Relaxed structures: AuInSn

One point defect at a time was put into AuInSn: In-on-Au antisite; He interstitial. The perfect cell has 24 atoms. Its lattice was held, and the atoms relaxed.

A neutral In-on-Au antisite in AuInSn (F-43m), 24-atom cell, relaxed in r2SCAN:
{"group": "F-43m", "cell": {"a": 13.276}, "sites": [["Au", "4b", 0, 0, 0.5], ["Au", "24g", 0.0008, 0.25, 0.75], ["In", "4a", 0, 0, 0], ["In", "16e", 0.1244, 0.1244, 0.6244], ["In", "16e", 0.1297, 0.1297, 0.1297], ["Sn", "16e", 0.1243, 0.1243, 0.3757], ["Sn", "16e", 0.1288, 0.1288, 0.8712]]}

A neutral In-on-Au antisite in AuInSn (F-43m), 24-atom cell, relaxed in PBEsol:
{"group": "F-43m", "cell": {"a": 13.203}, "sites": [["Au", "4b", 0, 0, 0.5], ["Au", "24g", 0.0007, 0.25, 0.75], ["In", "4a", 0, 0, 0], ["In", "16e", 0.1244, 0.1244, 0.6244], ["In", "16e", 0.1296, 0.1296, 0.1296], ["Sn", "16e", 0.1243, 0.1243, 0.3757], ["Sn", "16e", 0.1289, 0.1289, 0.8711]]}

A neutral He interstitial in AuInSn (F-43m), 24-atom cell, relaxed in r2SCAN:
{"group": "F-43m", "cell": {"a": 13.276}, "sites": [["Au", "4a", 0, 0, 0], ["Au", "4b", 0, 0, 0.5], ["Au", "24g", 0.001, 0.25, 0.75], ["He", "4d", 0.25, 0.25, 0.75], ["In", "16e", 0.1238, 0.1238, 0.6238], ["In", "16e", 0.1254, 0.1254, 0.1254], ["Sn", "16e", 0.1239, 0.1239, 0.8761], ["Sn", "16e", 0.1254, 0.1254, 0.3746]]}

A neutral He interstitial in AuInSn (F-43m), 24-atom cell, relaxed in PBEsol:
{"group": "F-43m", "cell": {"a": 13.203}, "sites": [["Au", "4a", 0, 0, 0], ["Au", "4b", 0, 0, 0.5], ["Au", "24g", 0.001, 0.25, 0.75], ["He", "4d", 0.25, 0.25, 0.75], ["In", "16e", 0.1238, 0.1238, 0.6238], ["In", "16e", 0.1254, 0.1254, 0.1254], ["Sn", "16e", 0.1239, 0.1239, 0.8761], ["Sn", "16e", 0.1254, 0.1254, 0.3746]]}
